Relaxed structures: Mn3Ga

A uniaxial stress strained Mn3Ga along [100]. Positive strain is tensile. The atoms and the rest of the lattice relaxed, so that the only stress is the imposed one.

Mn3Ga (I4/mmm), +1% uniaxial strain along [100], spin-polarized, relaxed in PBEsol (GPAW):
{"group": "Immm", "cell": {"a": 3.696, "b": 3.764, "c": 6.94}, "sites": [["Ga", "2a", 0, 0, 0], ["Mn", "2c", 0, 0, 0.5], ["Mn", "4j", 0, 0.5, 0.2486]]}

Mn3Ga (I4/mmm), +2% uniaxial strain along [100], spin-polarized, relaxed in PBEsol (GPAW):
{"group": "Immm", "cell": {"a": 3.66, "b": 3.802, "c": 6.946}, "sites": [["Ga", "2a", 0, 0, 0], ["Mn", "2c", 0, 0, 0.5], ["Mn", "4j", 0, 0.5, 0.247]]}

Mn3Ga (I4/mmm), +3% uniaxial strain along [100], spin-polarized, relaxed in PBEsol (GPAW):
{"group": "Immm", "cell": {"a": 3.625, "b": 3.839, "c": 6.953}, "sites": [["Ga", "2a", 0, 0, 0], ["Mn", "2c", 0, 0, 0.5], ["Mn", "4j", 0, 0.5, 0.2457]]}

Mn3Ga (I4/mmm), +3% uniaxial strain along [100], other dimensions held, spin-polarized, relaxed in PBEsol (GPAW):
{"group": "Immm", "cell": {"a": 3.727, "b": 3.839, "c": 6.946}, "sites": [["Ga", "2a", 0, 0, 0], ["Mn", "2c", 0, 0, 0.5], ["Mn", "4j", 0, 0.5, 0.2479]]}
